Relaxed structures: InCu3O2

In InCu3O2, every Cu atom was replaced by Ag or Au. Each began in the structure of InCu3O2, and the atoms and the lattice relaxed within its symmetry.

InAg3O2 (R-3m), unstable to distortion according to a learned potential, relaxed in PBEsol (Quantum ESPRESSO):
{"group": "R-3m", "cell": {"a": 6.131, "c": 10.095}, "sites": [["Ag", "9e", 0, 0.5, 0], ["In", "3a", 0, 0, 0], ["O", "6c", 0, 0, 0.2256]]}
